Relaxed structures: SnSe

In SnSe, a fraction x of the Se atoms was replaced by S. Every composition used one cell of 8 atoms with 4 of these sites, and the atoms and the lattice relaxed.

SnSe (P21/m), relaxed in rev-vdW-DF2 (VASP):
{"group": "P2_1/m", "cell": {"a": 4.267, "b": 4.267, "c": 6.246, "beta": 109.87}, "sites": [["Se", "2e", 0.3571, 0.25, 0.715], ["Sn", "2e", 0.1255, 0.25, 0.2491]]}

Sn4Se3S (Cm), relaxed in rev-vdW-DF2 (VASP):
{"group": "Cm", "cell": {"a": 8.521, "b": 8.448, "c": 6.252, "beta": 110.94}, "sites": [["S", "2a", 0.0407, 0, 0.7073], ["Se", "2a", 0.0534, 0.5, 0.7096], ["Se", "4b", 0.1877, 0.2481, 0.2863], ["Sn", "2a", 0.4245, 0, 0.2396], ["Sn", "2a", 0.4342, 0.5, 0.261], ["Sn", "4b", 0.3358, 0.2606, 0.755]]}

Sn4Se3S (Cm), relaxed in r2SCAN+rVV10 (VASP):
{"group": "Cm", "cell": {"a": 8.606, "b": 8.351, "c": 6.256, "beta": 110.23}, "sites": [["S", "2a", 0.0273, 0, 0.698], ["Se", "2a", 0.044, 0.5, 0.7059], ["Se", "4b", 0.1843, 0.2471, 0.2933], ["Sn", "2a", 0.4423, 0, 0.2448], ["Sn", "2a", 0.4494, 0.5, 0.2598], ["Sn", "4b", 0.3342, 0.2607, 0.7525]]}

Sn2SeS (Pm), relaxed in rev-vdW-DF2 (VASP):
{"group": "Pm", "cell": {"a": 4.245, "b": 4.166, "c": 6.129, "beta": 108.65}, "sites": [["S", "1a", 0.6374, 0, 0.2971], ["Se", "1b", 0.3333, 0.5, 0.7136], ["Sn", "1a", 0.8428, 0, 0.7472], ["Sn", "1b", 0.1865, 0.5, 0.2421]]}

Sn2SeS (Pm), relaxed in r2SCAN+rVV10 (VASP):
{"group": "Pm", "cell": {"a": 4.256, "b": 4.123, "c": 6.158, "beta": 109.07}, "sites": [["S", "1a", 0.6337, 0, 0.3031], ["Se", "1b", 0.3296, 0.5, 0.7062], ["Sn", "1a", 0.8422, 0, 0.7481], ["Sn", "1b", 0.1945, 0.5, 0.2425]]}

Sn2SeS (Pm), relaxed in LDA (SIESTA):
{"group": "Pm", "cell": {"a": 4.158, "b": 4.119, "c": 5.995, "beta": 108.89}, "sites": [["S", "1a", 0.6417, 0, 0.2919], ["Se", "1b", 0.3422, 0.5, 0.7192], ["Sn", "1a", 0.8491, 0, 0.7531], ["Sn", "1b", 0.167, 0.5, 0.2358]]}

Sn4SeS3 (Cm), relaxed in rev-vdW-DF2 (VASP):
{"group": "Cm", "cell": {"a": 8.441, "b": 8.236, "c": 6.22, "beta": 112.33}, "sites": [["S", "2a", 0.3027, 0, 0.7079], ["S", "4b", 0.4484, 0.249, 0.2975], ["Se", "2a", 0.3156, 0.5, 0.7078], ["Sn", "2a", 0.1438, 0.5, 0.2306], ["Sn", "2a", 0.1528, 0, 0.2522], ["Sn", "4b", 0.0942, 0.2436, 0.7533]]}

Sn4SeS3 (Cm), relaxed in r2SCAN+rVV10 (VASP):
{"group": "Cm", "cell": {"a": 8.615, "b": 8.11, "c": 6.199, "beta": 112.63}, "sites": [["S", "2a", 0.2962, 0, 0.7021], ["S", "4b", 0.452, 0.2486, 0.302], ["Se", "2a", 0.315, 0.5, 0.7039], ["Sn", "2a", 0.1342, 0.5, 0.2289], ["Sn", "2a", 0.1381, 0, 0.2455], ["Sn", "4b", 0.1062, 0.2437, 0.7577]]}

SnS (P21/m), relaxed in rev-vdW-DF2 (VASP):
{"group": "P2_1/m", "cell": {"a": 4.087, "b": 4.098, "c": 6.116, "beta": 109.47}, "sites": [["S", "2e", 0.3504, 0.75, 0.7012], ["Sn", "2e", 0.1281, 0.75, 0.2502]]}

SnS (P21/m), relaxed in r2SCAN+rVV10 (VASP):
{"group": "P2_1/m", "cell": {"a": 4.067, "b": 4.064, "c": 6.128, "beta": 109.06}, "sites": [["S", "2e", 0.3465, 0.75, 0.6947], ["Sn", "2e", 0.1364, 0.75, 0.2505]]}

SnS (P21/m), relaxed in LDA (SIESTA):
{"group": "P2_1/m", "cell": {"a": 4.03, "b": 4.044, "c": 5.929, "beta": 109.06}, "sites": [["S", "2e", 0.3505, 0.25, 0.709], ["Sn", "2e", 0.1365, 0.25, 0.2432]]}
